Relaxed structures: TaB2

Films of TaB2 with (11-20) faces were cut to different thicknesses. Each has the bulk's composition, and bare surfaces. The in-plane lattice was held at the bulk's, and all atoms relaxed.

The (11-20) surface of TaB2 (P6/mmm), 4.6 Å film, relaxed in r2SCAN (VASP):
9
Lattice="3.3077 0 0 0 5.3591 0 0 0 16.0873" pbc="T T F"
B 1.654 0.879 6.498
B 1.654 4.48 6.498
Ta 0 2.68 6.561
Ta 0 0 8.044
B 1.654 1.786 8.044
B 1.654 3.573 8.044
Ta 0 2.68 9.526
B 1.654 0.879 9.59
B 1.654 4.48 9.59

The (11-20) surface of TaB2 (P6/mmm), 6.2 Å film, relaxed in r2SCAN (VASP):
12
Lattice="3.3077 0 0 0 5.3591 0 0 0 17.6309" pbc="T T F"
B 1.654 0.875 6.476
B 1.654 4.484 6.476
Ta 0 2.68 6.577
Ta 0 0 7.981
B 1.654 1.78 8.033
B 1.654 3.579 8.033
B 1.654 0.899 9.598
Ta 0 2.68 9.65
B 1.654 4.46 9.598
Ta 0 0 11.054
B 1.654 1.804 11.155
B 1.654 3.555 11.155

The (11-20) surface of TaB2 (P6/mmm), 7.7 Å film, relaxed in r2SCAN (VASP):
15
Lattice="3.3077 0 0 0 5.3591 0 0 0 19.1746" pbc="T T F"
B 1.654 0.873 6.482
B 1.654 4.486 6.482
Ta 0 2.68 6.581
Ta 0 0 7.999
B 1.654 1.784 8.024
B 1.654 3.575 8.024
B 1.654 0.892 9.587
Ta 0 2.68 9.587
B 1.654 4.467 9.587
Ta 0 0 11.175
B 1.654 1.784 11.15
B 1.654 3.575 11.15
Ta 0 2.68 12.593
B 1.654 0.873 12.692
B 1.654 4.486 12.692

The (11-20) surface of TaB2 (P6/mmm), 9.3 Å film, relaxed in r2SCAN (VASP):
18
Lattice="3.3077 0 0 0 5.3591 0 0 0 20.7182" pbc="T T F"
B 1.654 0.874 6.48
B 1.654 4.486 6.48
Ta 0 2.68 6.594
Ta 0 0 7.98
B 1.654 1.783 8.025
B 1.654 3.576 8.025
B 1.654 0.894 9.58
Ta 0 2.68 9.594
B 1.654 4.465 9.58
Ta 0 0 11.124
B 1.654 1.785 11.138
B 1.654 3.574 11.138
B 1.654 0.897 12.693
Ta 0 2.68 12.738
B 1.654 4.463 12.693
Ta 0 0 14.124
B 1.654 1.806 14.238
B 1.654 3.553 14.238
